Relaxed structures: RhMn3Te8

One point defect at a time was put into a sheet of RhMn3Te8: Mn vacancy; Rh-on-Mn antisite. The perfect cell has 36 atoms. Its lattice was held, and the atoms relaxed.

A sheet of RhMn3Te8, spin-polarized, relaxed in PBEsol:
36
Lattice="-10.9194 6.3043 0 0 -12.6086 0 0 0 16.0751" pbc="T T F"
Te 0 -10.518 6.459
Te -5.45 -7.349 6.459
Te -1.83 -7.349 6.459
Te -7.28 -4.203 6.468
Te -3.64 -4.214 6.459
Te 0 -4.203 6.468
Te -9.09 -1.045 6.459
Te -5.469 -1.045 6.459
Te -1.81 -1.045 6.459
Te -7.28 2.09 6.459
Te -3.64 2.101 6.468
Te -9.109 5.259 6.459
Mn -3.64 -8.406 8.038
Rh 0 -8.406 8.038
Mn -9.099 -5.254 8.038
Mn -5.46 -5.254 8.038
Mn -1.82 -5.254 8.038
Mn -7.28 -2.101 8.038
Rh -3.64 -2.101 8.038
Mn 0 -2.101 8.038
Mn -9.099 1.051 8.038
Mn -5.46 1.051 8.038
Mn -1.82 1.051 8.038
Rh -7.28 4.203 8.038
Te -1.83 -9.462 9.616
Te -7.28 -6.293 9.616
Te -3.64 -6.304 9.607
Te 0 -6.293 9.616
Te -9.09 -3.158 9.616
Te -5.469 -3.158 9.616
Te -1.81 -3.158 9.616
Te -7.28 0 9.607
Te -3.64 0.011 9.616
Te 0 0 9.607
Te -9.109 3.147 9.616
Te -5.45 3.147 9.616

A neutral Mn vacancy in a sheet of RhMn3Te8, 36-atom cell, spin-polarized, relaxed in PBEsol:
35
Lattice="-10.9194 6.3043 0 0 -12.6086 0 0 0 16.0751" pbc="T T F"
Te -1.791 -7.372 6.254
Te -3.586 -10.452 6.423
Te -0.021 -4.277 6.423
Te -7.483 -4.086 6.431
Te -5.529 -0.95 6.351
Te -9.222 5.263 6.351
Te -10.879 -4.249 6.531
Te -2.021 -1.187 6.549
Te -9.04 -1.063 6.531
Te -7.262 2.343 6.549
Te -5.271 -7.146 6.614
Te -3.726 -4.471 6.614
Mn -3.421 -8.371 8.016
Rh -0.089 -8.354 7.998
Rh -7.296 -8.038 8.036
Mn -1.741 -5.46 8.016
Rh -3.967 -2.271 8.036
Mn -0.061 -2.151 7.993
Mn -1.857 1.009 8.037
Mn -9.082 1.104 8.037
Mn -5.447 1.128 7.993
Mn -9.008 -5.425 8.05
Mn -7.086 -2.095 8.05
Te -5.44 -9.292 9.449
Te -1.952 -3.252 9.449
Te -9.092 -3.156 9.431
Te -3.743 -0.07 9.554
Te -0.007 -0.064 9.598
Te -7.228 0.038 9.598
Te -9.09 3.277 9.554
Te -1.769 -9.539 9.682
Te -7.192 -6.043 9.726
Te -5.642 -3.359 9.726
Te -10.822 -0.003 9.682
Te -3.305 -6.498 9.765

A neutral Rh-on-Mn antisite in a sheet of RhMn3Te8, 36-atom cell, spin-polarized, relaxed in PBEsol:
36
Lattice="-10.9194 6.3043 0 0 -12.6086 0 0 0 16.0751" pbc="T T F"
Te -1.709 -1.065 6.325
Te -7.212 2.012 6.325
Te -1.81 -7.361 6.402
Te -0.118 -10.562 6.52
Te -9.103 -7.316 6.494
Te -7.327 -4.175 6.499
Te -5.495 -1.067 6.494
Te -9.111 -0.921 6.52
Te -3.646 2.045 6.451
Te -10.873 2.135 6.451
Te -5.526 -7.442 6.568
Te -3.598 -4.102 6.568
Mn -3.57 -8.432 8.008
Rh 0 -8.406 8.038
Rh -5.46 -5.254 8.038
Mn -1.762 -5.301 8.008
Mn 0 -2.101 8.038
Rh -3.518 -1.891 8.038
Mn -1.936 0.849 8.038
Mn -5.46 1.051 8.038
Mn -8.983 1.252 8.038
Rh -7.401 3.992 8.038
Mn -9.157 -5.206 8.067
Mn -7.35 -2.075 8.067
Te -7.321 -6.405 9.507
Te -5.393 -3.066 9.507
Te -1.808 -9.586 9.555
Te -5.424 -9.44 9.581
Te -3.592 -6.332 9.577
Te -1.816 -3.191 9.581
Te -0.046 -0.034 9.625
Te -10.801 0.055 9.555
Te -7.273 0.057 9.625
Te -9.109 -3.147 9.673
Te -3.708 0.089 9.75
Te -9.21 3.166 9.75
